Relaxed structures: Pt5Cu3

The amount of Pd in Pt5Cu3 was varied, by putting it in place of one Pt atom (site 2 of 3) in cells of 32 and 8 atoms. In each cell the atoms and the lattice relaxed.

Pt5Cu3 (R-3m), relaxed in LDA (VASP):
{"group": "R-3m", "cell": {"a": 5.386, "c": 13.0}, "sites": [["Cu", "9e", 0, 0.5, 0], ["Pt", "3a", 0, 0, 0], ["Pt", "3b", 0, 0, 0.5], ["Pt", "9d", 0, 0.5, 0.5]]}

Pt5Cu3 (R-3m), relaxed in r2SCAN+SOC (our DFT code):
{"group": "R-3m", "cell": {"a": 5.44, "c": 13.154}, "sites": [["Cu", "9e", 0, 0.5, 0], ["Pt", "3a", 0, 0, 0], ["Pt", "3b", 0, 0, 0.5], ["Pt", "9d", 0, 0.5, 0.5]]}

Pt5Cu3 (R-3m), relaxed in HSE06 (our DFT code):
{"group": "R-3m", "cell": {"a": 5.432, "c": 13.232}, "sites": [["Cu", "9e", 0, 0.5, 0], ["Pt", "3a", 0, 0, 0], ["Pt", "3b", 0, 0, 0.5], ["Pt", "9d", 0, 0.5, 0.5]]}

Pt5Cu3 (R-3m), relaxed in optB88-vdW (CP2K):
{"group": "R-3m", "cell": {"a": 5.513, "c": 13.346}, "sites": [["Cu", "9e", 0, 0.5, 0], ["Pt", "3a", 0, 0, 0], ["Pt", "3b", 0, 0, 0.5], ["Pt", "9d", 0, 0.5, 0.5]]}

Pd substituting for Pt (site 2 of 3) in Pt5Cu3 (R-3m), 5% Pd, relaxed in r2SCAN (our DFT code):
{"group": "R-3m", "cell": {"a": 10.885, "c": 13.145}, "sites": [["Cu", "18f", 0, 0.25, 0], ["Cu", "18h", 0.0833, 0.1667, 0.6665], ["Pd", "3b", 0, 0, 0.5], ["Pt", "3a", 0, 0, 0], ["Pt", "9d", 0, 0.5, 0.5], ["Pt", "9e", 0, 0.5, 0], ["Pt", "18g", 0, 0.2499, 0.5], ["Pt", "18h", 0.0835, 0.167, 0.1667]]}

Pd substituting for Pt (site 2 of 3) in Pt5Cu3 (R-3m), 5% Pd, relaxed in PBEsol (our DFT code):
{"group": "R-3m", "cell": {"a": 10.817, "c": 13.091}, "sites": [["Cu", "18f", 0, 0.2501, 0], ["Cu", "18h", 0.0833, 0.1666, 0.6665], ["Pd", "3b", 0, 0, 0.5], ["Pt", "3a", 0, 0, 0], ["Pt", "9d", 0, 0.5, 0.5], ["Pt", "9e", 0, 0.5, 0], ["Pt", "18g", 0, 0.2498, 0.5], ["Pt", "18h", 0.0835, 0.1669, 0.1667]]}

Pd substituting for Pt (site 2 of 3) in Pt5Cu3 (R-3m), 5% Pd, relaxed in BEEF-vdW (VASP):
{"group": "R-3m", "cell": {"a": 11.052, "c": 13.367}, "sites": [["Cu", "18f", 0, 0.25, 0], ["Cu", "18h", 0.0834, 0.1669, 0.6665], ["Pd", "3b", 0, 0, 0.5], ["Pt", "3a", 0, 0, 0], ["Pt", "9d", 0, 0.5, 0.5], ["Pt", "9e", 0, 0.5, 0], ["Pt", "18g", 0, 0.2501, 0.5], ["Pt", "18h", 0.0835, 0.1669, 0.1667]]}

Pd substituting for Pt (site 2 of 3) in Pt5Cu3 (R-3m), 5% Pd, relaxed in r2SCAN+SOC (our DFT code):
{"group": "R-3m", "cell": {"a": 10.876, "c": 13.148}, "sites": [["Cu", "18f", 0, 0.25, 0], ["Cu", "18h", 0.0834, 0.1668, 0.6665], ["Pd", "3b", 0, 0, 0.5], ["Pt", "3a", 0, 0, 0], ["Pt", "9d", 0, 0.5, 0.5], ["Pt", "9e", 0, 0.5, 0], ["Pt", "18g", 0, 0.25, 0.5], ["Pt", "18h", 0.0835, 0.1669, 0.1667]]}

Pd substituting for Pt (site 2 of 3) in Pt5Cu3 (R-3m), 5% Pd, relaxed in HSE06 (our DFT code):
{"group": "R-3m", "cell": {"a": 10.863, "c": 13.226}, "sites": [["Cu", "18f", 0, 0.25, 0], ["Cu", "18h", 0.0834, 0.1667, 0.6664], ["Pd", "3b", 0, 0, 0.5], ["Pt", "3a", 0, 0, 0], ["Pt", "9d", 0, 0.5, 0.5], ["Pt", "9e", 0, 0.5, 0], ["Pt", "18g", 0, 0.2503, 0.5], ["Pt", "18h", 0.0836, 0.1672, 0.1666]]}

Pd substituting for Pt (site 2 of 3) in Pt5Cu3 (R-3m), 20% Pd, relaxed in r2SCAN (our DFT code):
{"group": "R-3m", "cell": {"a": 5.439, "c": 13.119}, "sites": [["Cu", "9e", 0, 0.5, 0], ["Pd", "3b", 0, 0, 0.5], ["Pt", "3a", 0, 0, 0], ["Pt", "9d", 0, 0.5, 0.5]]}

Pd substituting for Pt (site 2 of 3) in Pt5Cu3 (R-3m), 20% Pd, relaxed in PBEsol (our DFT code):
{"group": "R-3m", "cell": {"a": 5.403, "c": 13.067}, "sites": [["Cu", "9e", 0, 0.5, 0], ["Pd", "3b", 0, 0, 0.5], ["Pt", "3a", 0, 0, 0], ["Pt", "9d", 0, 0.5, 0.5]]}

Pd substituting for Pt (site 2 of 3) in Pt5Cu3 (R-3m), 20% Pd, relaxed in LDA (VASP):
{"group": "R-3m", "cell": {"a": 5.372, "c": 12.981}, "sites": [["Cu", "9e", 0, 0.5, 0], ["Pd", "3b", 0, 0, 0.5], ["Pt", "3a", 0, 0, 0], ["Pt", "9d", 0, 0.5, 0.5]]}

Pd substituting for Pt (site 2 of 3) in Pt5Cu3 (R-3m), 20% Pd, relaxed in BEEF-vdW (VASP):
{"group": "R-3m", "cell": {"a": 5.525, "c": 13.344}, "sites": [["Cu", "9e", 0, 0.5, 0], ["Pd", "3b", 0, 0, 0.5], ["Pt", "3a", 0, 0, 0], ["Pt", "9d", 0, 0.5, 0.5]]}

Pd substituting for Pt (site 2 of 3) in Pt5Cu3 (R-3m), 20% Pd, relaxed in r2SCAN+SOC (our DFT code):
{"group": "R-3m", "cell": {"a": 5.437, "c": 13.113}, "sites": [["Cu", "9e", 0, 0.5, 0], ["Pd", "3b", 0, 0, 0.5], ["Pt", "3a", 0, 0, 0], ["Pt", "9d", 0, 0.5, 0.5]]}

Pd substituting for Pt (site 2 of 3) in Pt5Cu3 (R-3m), 20% Pd, relaxed in HSE06 (our DFT code):
{"group": "R-3m", "cell": {"a": 5.434, "c": 13.182}, "sites": [["Cu", "9e", 0, 0.5, 0], ["Pd", "3b", 0, 0, 0.5], ["Pt", "3a", 0, 0, 0], ["Pt", "9d", 0, 0.5, 0.5]]}

Pd substituting for Pt (site 2 of 3) in Pt5Cu3 (R-3m), 20% Pd, relaxed in optB88-vdW (CP2K):
{"group": "R-3m", "cell": {"a": 5.509, "c": 13.313}, "sites": [["Cu", "9e", 0, 0.5, 0], ["Pd", "3b", 0, 0, 0.5], ["Pt", "3a", 0, 0, 0], ["Pt", "9d", 0, 0.5, 0.5]]}
